Tetragonal Ca2MgRh2 from first principles

The starting structure is a calculated one from the Open Quantum Materials Database.

VASP relaxed the cell in r2SCAN, with PBE PAW potentials (Mg, Ca_sv, Rh_pv), a 450 eV cutoff, Gaussian smearing of 0.1 eV. That geometry also served for the hybrid HSE06 (VASP). A copy was also relaxed with PBEsol (VASP) and the machine-learned potential SevenNet-0.

Computing times, on virtual CPUs of a shared Intel Xeon server
Method | k-points | One run
r2SCAN (VASP) | 5×5×8 | not given
r2SCAN (GPAW) | 5×5×8 | 4.9 min on 8 CPUs
PBEsol (VASP) | 5×5×8 | not given
r2SCAN+rVV10 (VASP) | 5×5×8 | not given
TM (VASP) | 5×5×8 | not given
HSE06 (VASP) | 6×6×8 | not given
SevenNet-0 | n/a | under 1 s on 1 CPU
One run is the wall time to compute the 10-atom cell from scratch, at fixed geometry with those k-points, plus any analysis of its bands, orbitals and charges, which differs between methods. HSE06 (VASP) takes its exact exchange from every second k-point along each axis.

HSE06 tends to make a metal's bands too wide and its moments too large, so a GGA is often nearer to measurement. The density of states is a broadened average over interpolated bands, and can be 20% or more from the value at the Fermi level itself.

{"space_group": "P4/mbm (No. 127)", "abc_angstrom": [6.992, 6.992, 4.345], "angles": [90, 90, 90], "sites": [["Mg", "2b", 0, 0, 0.5], ["Ca", "4g", 0.3305, 0.1695, 0], ["Rh", "4h", 0.1317, 0.3683, 0.5]]}

Property | r2SCAN | HSE06 | PBEsol | SevenNet-0
Formation energy (eV/atom) | −0.383 | n/a | −0.311 | −0.329
Volume per atom (Å³) | 21.24 | n/a | 20.72 | 21.97
Bulk modulus (GPa) | n/a | n/a | 67 | 63
Density of states at E_F (states/eV per atom) | 0.33 | 0.23 | 0.35 | n/a
Shear modulus (GPa) | n/a | n/a | 31 | 15
Debye temperature from elasticity (K) | n/a | n/a | 301 | 213
Highest phonon at Γ (cm⁻¹) | n/a | n/a | 274 | 243

It has no band gap in r2SCAN, and the states at the Fermi level are mainly Rh d. It has none in HSE06 either.

At 0 K, PBEsol finds no imaginary vibration at the zone centre.